Relaxed structures: Ga3AlN4

Biaxial strain was applied to Ga3AlN4 in the (001) plane. Positive strain is tensile. Indices refer to the conventional cell of the ordered crystal (Pm). On the hexagonal axes of the simpler crystal in which Al and Ga aren't told apart, (001) is of the type {10-10}. The atoms and the rest of the lattice relaxed, so that the only stress is the imposed one.

Ga3AlN4 (Pm), -0.75% biaxial strain in the (001) plane, relaxed in PBEsol (Quantum ESPRESSO):
{"group": "Pm", "cell": {"a": 5.104, "b": 3.141, "c": 5.506, "beta": 90.03}, "sites": [["Al", "1a", 0.0027, 0, 0.1671], ["Ga", "1a", 0.5012, 0, 0.8354], ["Ga", "1b", 0.002, 0.5, 0.6657], ["Ga", "1b", 0.5011, 0.5, 0.3319], ["N", "1a", 0.1206, 0, 0.8413], ["N", "1a", 0.6323, 0, 0.1661], ["N", "1b", 0.1186, 0.5, 0.3275], ["N", "1b", 0.6215, 0.5, 0.6649]]}

Ga3AlN4 (Pm), -1.5% biaxial strain in the (001) plane, relaxed in PBEsol (Quantum ESPRESSO):
{"group": "Pm", "cell": {"a": 5.066, "b": 3.118, "c": 5.534, "beta": 90.02}, "sites": [["Al", "1a", 0.0032, 0, 0.1668], ["Ga", "1a", 0.5018, 0, 0.8358], ["Ga", "1b", 0.0027, 0.5, 0.6653], ["Ga", "1b", 0.5017, 0.5, 0.3324], ["N", "1a", 0.1199, 0, 0.8425], ["N", "1a", 0.6317, 0, 0.1648], ["N", "1b", 0.1181, 0.5, 0.3288], ["N", "1b", 0.6209, 0.5, 0.6636]]}

Ga3AlN4 (Pm), -2.25% biaxial strain in the (001) plane, relaxed in PBEsol (Quantum ESPRESSO):
{"group": "Pm", "cell": {"a": 5.027, "b": 3.094, "c": 5.563, "beta": 90.01}, "sites": [["Al", "1a", 0.0038, 0, 0.1664], ["Ga", "1a", 0.5025, 0, 0.8363], ["Ga", "1b", 0.0034, 0.5, 0.6648], ["Ga", "1b", 0.5023, 0.5, 0.3329], ["N", "1a", 0.1192, 0, 0.8437], ["N", "1a", 0.631, 0, 0.1635], ["N", "1b", 0.1174, 0.5, 0.33], ["N", "1b", 0.6203, 0.5, 0.6623]]}

Ga3AlN4 (Pm), -2.25% biaxial strain in the (001) plane, other dimensions held, relaxed in PBEsol (Quantum ESPRESSO):
{"group": "Pm", "cell": {"a": 5.027, "b": 3.094, "c": 5.479, "beta": 90.04}, "sites": [["Al", "1a", 0.0033, 0, 0.1668], ["Ga", "1a", 0.5018, 0, 0.8359], ["Ga", "1b", 0.0026, 0.5, 0.6652], ["Ga", "1b", 0.5015, 0.5, 0.3323], ["N", "1a", 0.1199, 0, 0.8424], ["N", "1a", 0.6319, 0, 0.165], ["N", "1b", 0.1181, 0.5, 0.3286], ["N", "1b", 0.6209, 0.5, 0.6638]]}
